Magnetic moments of K2Fe3TiF12 (C2/m)

The starting structure is that of Cs2Cu3ZrF12 (R-3m), with Cu replaced by Fe, Zr replaced by Ti, and Cs replaced by K.

VASP relaxed the atoms and the lattice in PBE+U, with PBE PAW potentials (F, K_sv, Ti_pv, Fe_pv), a 520 eV cutoff, Gaussian smearing of 0.05 eV, U = 5.3 eV on Fe d and 4×4×4 k-points along the computed cell's own vectors. r2SCAN was run once at that geometry, with no U, from the same starting spins. The spins are collinear and spin–orbit coupling is left out, so no moment has an orbital part. An atom's moment is the part within a sphere round it, so the atoms' moments needn't add up to the cell's. In a test, such moments on V to Ni lay typically 0.2 to 0.4 μB from measured ordered moments. In a test, a search of spin orders like the one below ended with antiparallel spins for three in four known antiferromagnets, and with parallel ones for seven in eight ferromagnets.

Computing times, on virtual CPUs of a shared server
Method | k-points | Work | Runs | Total CPU time
PBE+U (VASP) | 4×4×4 | 1 cell of 18 atoms, relaxed | 5 | 16 h
r2SCAN (VASP) | 4×4×4 | 1 cell of 18 atoms, fixed geometry | 1 | 4 h
A total includes any relaxation, mostly from another method's geometry, and further runs for band edges, spin states, other properties or references, whose cells and meshes can differ.

A machine-learned potential finds that the relaxed structure, once disturbed, distorts and gains about 16 meV per atom or more. The relaxed crystal lies within 0.1 Å of the higher symmetry R-3m. In a test of crystals so near a higher symmetry, about one in twenty had stopped over 1 meV per atom short of its minimum. The PBE+U formation energy is against the pure elements, each relaxed by the same method but with no U on Fe. It includes the fitted corrections of Wang et al. (2021) that the Materials Project uses: −0.462 eV for each F and −2.256 eV for each Fe. In a test on known compounds, such values lay typically 0.05 eV per atom from measured enthalpies, and over 0.18 in one case of ten. It doesn't show whether the crystal is stable against other compounds.

The crystal is monoclinic, C2/m (No. 12), with a = 12.745 Å, b = 7.374 Å, c = 7.692 Å, β = 123.5°. These and the sites are of the conventional cell, and the computed one has 18 atoms.

Element | Site | Position | Spin moment in PBE+U (μB) | Spin moment in r2SCAN (μB)
F | 4i | 0.5655, 0, 0.3315 | −0.01 | −0.02
F | 8j | 0.3830, 0.1821, 0.3316 | 0.01 | 0.02
F | 8j | 0.1255, 0.2913, 0.0852 | 0.00 | 0.00
F | 4i | 0.8353, 0, 0.0858 | 0.04 | 0.07
K | 4i | 0.0949, 0, 0.2846 | 0.00 | 0.00
Ti | 2d | 0, 1/2, 1/2 | 0.01 | −0.09
Fe | 4e | 1/4, 1/4, 0 | 3.78 | 3.75
Fe | 2b | 0, 1/2, 0 | −3.78 | −3.72

Net spin moment of the 18-atom cell: PBE+U gives 4.00 μB, r2SCAN gives 4.00 μB
Formation energy: PBE+U gives −3.031 eV/atom
Volume: PBE+U gives 16.74 Å³ per atom

In PBE+U the state given has antiparallel spins that don't cancel, and a gap at the computed k-points. Its spins started with sizes of 5 μB on Fe. The crystal was first relaxed from a start with parallel spins, and one other pattern of signs was then tried at that geometry. That lay 6 meV per atom of Fe below the first state, so it was relaxed in its turn and is the one given. The first had parallel spins, with a net moment of 12.00 μB for this cell. So small a difference leaves the true order open. The relaxation kept the symmetry of the atoms and their starting spins. Any distortions of under 0.02 Å were then averaged out. The crystal started in the space group R-3m and ended in C2/m. That change may belong to this one state at 0 K, and need not be seen in a sample.